Relaxed structures: In4Al4PAs7

In In4Al4PAs7, every P atom was replaced by N or Sb. Each began in the structure of In4Al4PAs7, and the atoms and the lattice relaxed within its symmetry.

In4Al4PAs7 (R3m), relaxed in HSE06:
{"group": "R3m", "cell": {"a": 4.148, "c": 81.381}, "sites": [["Al", "3a", 0, 0, 0.0942], ["Al", "3a", 0, 0, 0.3436], ["Al", "3a", 0, 0, 0.8423], ["Al", "3a", 0, 0, 0.9706], ["As", "3a", 0, 0, 0.0009], ["As", "3a", 0, 0, 0.2501], ["As", "3a", 0, 0, 0.3737], ["As", "3a", 0, 0, 0.4997], ["As", "3a", 0, 0, 0.628], ["As", "3a", 0, 0, 0.7516], ["As", "3a", 0, 0, 0.8724], ["In", "3a", 0, 0, 0.2178], ["In", "3a", 0, 0, 0.4672], ["In", "3a", 0, 0, 0.5955], ["In", "3a", 0, 0, 0.7191], ["P", "3a", 0, 0, 0.1232]]}

In4Al4PAs7 (R3m), relaxed in HISS+SOC:
{"group": "R3m", "cell": {"a": 4.125, "c": 80.911}, "sites": [["Al", "3a", 0, 0, 0.0295], ["Al", "3a", 0, 0, 0.1576], ["Al", "3a", 0, 0, 0.6563], ["Al", "3a", 0, 0, 0.9058], ["As", "3a", 0, 0, 0.1275], ["As", "3a", 0, 0, 0.2485], ["As", "3a", 0, 0, 0.3722], ["As", "3a", 0, 0, 0.5003], ["As", "3a", 0, 0, 0.6262], ["As", "3a", 0, 0, 0.7499], ["As", "3a", 0, 0, 0.9991], ["In", "3a", 0, 0, 0.2809], ["In", "3a", 0, 0, 0.4046], ["In", "3a", 0, 0, 0.5327], ["In", "3a", 0, 0, 0.7822], ["P", "3a", 0, 0, 0.8767]]}

In4Al4NAs7 (R3m), relaxed in PBEsol:
{"group": "R3m", "cell": {"a": 4.063, "c": 79.524}, "sites": [["Al", "3a", 0, 0, 0.0992], ["Al", "3a", 0, 0, 0.3456], ["Al", "3a", 0, 0, 0.8388], ["Al", "3a", 0, 0, 0.9714], ["As", "3a", 0, 0, 0.0023], ["As", "3a", 0, 0, 0.2487], ["As", "3a", 0, 0, 0.3762], ["As", "3a", 0, 0, 0.4958], ["As", "3a", 0, 0, 0.6281], ["As", "3a", 0, 0, 0.7555], ["As", "3a", 0, 0, 0.8696], ["In", "3a", 0, 0, 0.2159], ["In", "3a", 0, 0, 0.4626], ["In", "3a", 0, 0, 0.5951], ["In", "3a", 0, 0, 0.7227], ["N", "3a", 0, 0, 0.1227]]}

In4Al4NAs7 (R3m), relaxed in HSE06:
{"group": "R3m", "cell": {"a": 4.075, "c": 79.558}, "sites": [["Al", "3a", 0, 0, 0.0992], ["Al", "3a", 0, 0, 0.3456], ["Al", "3a", 0, 0, 0.8389], ["Al", "3a", 0, 0, 0.9714], ["As", "3a", 0, 0, 0.0023], ["As", "3a", 0, 0, 0.2487], ["As", "3a", 0, 0, 0.3763], ["As", "3a", 0, 0, 0.4958], ["As", "3a", 0, 0, 0.6281], ["As", "3a", 0, 0, 0.7555], ["As", "3a", 0, 0, 0.8696], ["In", "3a", 0, 0, 0.2159], ["In", "3a", 0, 0, 0.4627], ["In", "3a", 0, 0, 0.595], ["In", "3a", 0, 0, 0.7225], ["N", "3a", 0, 0, 0.1226]]}

In4Al4SbAs7 (R3m), relaxed in PBEsol:
{"group": "R3m", "cell": {"a": 4.19, "c": 82.565}, "sites": [["Al", "3a", 0, 0, 0.0907], ["Al", "3a", 0, 0, 0.3421], ["Al", "3a", 0, 0, 0.8448], ["Al", "3a", 0, 0, 0.9701], ["As", "3a", 0, 0, 0.2511], ["As", "3a", 0, 0, 0.3718], ["As", "3a", 0, 0, 0.5028], ["As", "3a", 0, 0, 0.6279], ["As", "3a", 0, 0, 0.7486], ["As", "3a", 0, 0, 0.8745], ["As", "3a", 0, 0, 0.9999], ["In", "3a", 0, 0, 0.2193], ["In", "3a", 0, 0, 0.4711], ["In", "3a", 0, 0, 0.5959], ["In", "3a", 0, 0, 0.7166], ["Sb", "3a", 0, 0, 0.1228]]}

In4Al4SbAs7 (R3m), relaxed in HSE06:
{"group": "R3m", "cell": {"a": 4.201, "c": 82.75}, "sites": [["Al", "3a", 0, 0, 0.0299], ["Al", "3a", 0, 0, 0.1552], ["Al", "3a", 0, 0, 0.6578], ["Al", "3a", 0, 0, 0.9091], ["As", "3a", 0, 0, 0.0001], ["As", "3a", 0, 0, 0.1256], ["As", "3a", 0, 0, 0.2513], ["As", "3a", 0, 0, 0.3721], ["As", "3a", 0, 0, 0.4973], ["As", "3a", 0, 0, 0.6281], ["As", "3a", 0, 0, 0.749], ["In", "3a", 0, 0, 0.2833], ["In", "3a", 0, 0, 0.4042], ["In", "3a", 0, 0, 0.5291], ["In", "3a", 0, 0, 0.7808], ["Sb", "3a", 0, 0, 0.8771]]}

In4Al4SbAs7 (R3m), relaxed in HISS+SOC:
{"group": "R3m", "cell": {"a": 4.178, "c": 82.282}, "sites": [["Al", "3a", 0, 0, 0.03], ["Al", "3a", 0, 0, 0.1552], ["Al", "3a", 0, 0, 0.6577], ["Al", "3a", 0, 0, 0.9091], ["As", "3a", 0, 0, 0.0001], ["As", "3a", 0, 0, 0.1255], ["As", "3a", 0, 0, 0.2513], ["As", "3a", 0, 0, 0.3723], ["As", "3a", 0, 0, 0.4973], ["As", "3a", 0, 0, 0.6281], ["As", "3a", 0, 0, 0.749], ["In", "3a", 0, 0, 0.2833], ["In", "3a", 0, 0, 0.4042], ["In", "3a", 0, 0, 0.5291], ["In", "3a", 0, 0, 0.7807], ["Sb", "3a", 0, 0, 0.8771]]}
